Relaxed structures: TaOsAgZn

In TaOsAgZn at 8 GPa, every Os atom was replaced by Co or Ni. Each began in the structure of TaOsAgZn, and the atoms and the lattice relaxed at 8 GPa within its symmetry.

TaCoAgZn (P4mm), at 8 GPa, relaxed in PBEsol (VASP):
{"group": "P4mm", "cell": {"a": 2.838, "c": 6.773}, "sites": [["Ag", "1b", 0.5, 0.5, 0.2811], ["Co", "1a", 0, 0, 0.5253], ["Ta", "1a", 0, 0, 0.9802], ["Zn", "1b", 0.5, 0.5, 0.7135]]}

TaNiAgZn (P4mm), at 8 GPa, relaxed in PBEsol (VASP):
{"group": "P4mm", "cell": {"a": 2.83, "c": 6.861}, "sites": [["Ag", "1b", 0.5, 0.5, 0.2802], ["Ni", "1a", 0, 0, 0.5234], ["Ta", "1a", 0, 0, 0.9823], ["Zn", "1b", 0.5, 0.5, 0.7141]]}
